Computed properties of BaPd3Au2 (P6/mmm)

This crystal was derived from SrPd3Au2 (P6/mmm) by replacing Sr by Ba.

r2SCAN: meta-GGA DFT (our DFT code), gave the structure
PBEsol: plane-wave DFT (our DFT code), relaxed for itself

Computing times, on virtual CPUs of a shared Intel Xeon server
Method | k-points | One run
r2SCAN (our DFT code) | 9×9×9 | 77 s on 1 CPU
PBEsol (our DFT code) | 9×9×9 | 55 s on 1 CPU
SCAN (VASP) | 9×9×9 | not given
MS-B86bl (VASP) | 9×9×9 | not given
HSE06 (our DFT code) | 7×7×7 | 73 s on 6 CPUs
HISS (our DFT code) | 7×7×7 | 69 s on 6 CPUs
One run is the wall time to compute the 6-atom cell from scratch, at fixed geometry with those k-points, plus any analysis of its bands, orbitals and charges, which differs between methods.

The plasma energy is the unscreened one, from the bands' slopes on the Fermi surface, which was sampled on a fine grid of its own, and not on the k-mesh. It is not the plasmon's energy, which is shifted by transitions between bands. Among metals that have been measured, Drude fits to optical data mostly come within 10% of such values for simple and noble metals. They are up to about 40% lower for transition metals and their compounds, and lower still for strongly correlated ones. The mean over directions is a root mean square, and can be far from the value in any one direction: here the values in the basal plane and along c differ by a factor of up to 1.7. Spin-orbit coupling can matter with Au: in tests on metals with 5d elements, it lowered the plasma energy by 5% typically and 17% at most. The resistivity is only the part that phonons cause in a perfect, ordered crystal, by the Boltzmann equation with harmonic phonons and no thermal expansion. In tests, half of 74 compounds measured 1.1 to 2 times r2SCAN's value, or 1.2 to 2.1 times PBEsol's, in part from their defects. A quarter measured more, carbides often several times as much, and a few about a third less than was computed. Spin-orbit coupling is left out, and can matter with Au: in tests with Ta, W, Re, Ir and Pt, leaving it out put the resistivity 4 to 36% low. The mean over directions is the inverse of the mean conductivity, and is near a polycrystal's value.

data_BaPd3Au2
_symmetry_space_group_name_H-M 'P6/mmm'
_symmetry_Int_Tables_number 191
_cell_length_a 5.671
_cell_length_b 5.671
_cell_length_c 4.42
_cell_angle_alpha 90
_cell_angle_beta 90
_cell_angle_gamma 120
loop_
_atom_site_label
_atom_site_fract_x
_atom_site_fract_y
_atom_site_fract_z
Ba1 0 0 0
Pd1 0 0.5 0.5
Au1 0.3333 0.6667 0

At 0 K, r2SCAN finds no imaginary vibration in a supercell of 72 atoms.

Property | r2SCAN | PBEsol
Formation energy (eV/atom) | −0.531 | −0.458
Volume per atom (Å³) | 20.52 | 19.82
Resistivity from phonons at 300 K (mean over directions), in μΩ cm | 17.3 | 20.3
Drude plasma energy (mean over directions), in eV | 3.75 | 3.80

It has no band gap in r2SCAN, and the states at the Fermi level are mainly Pd d. It has none in HSE06 or HISS either.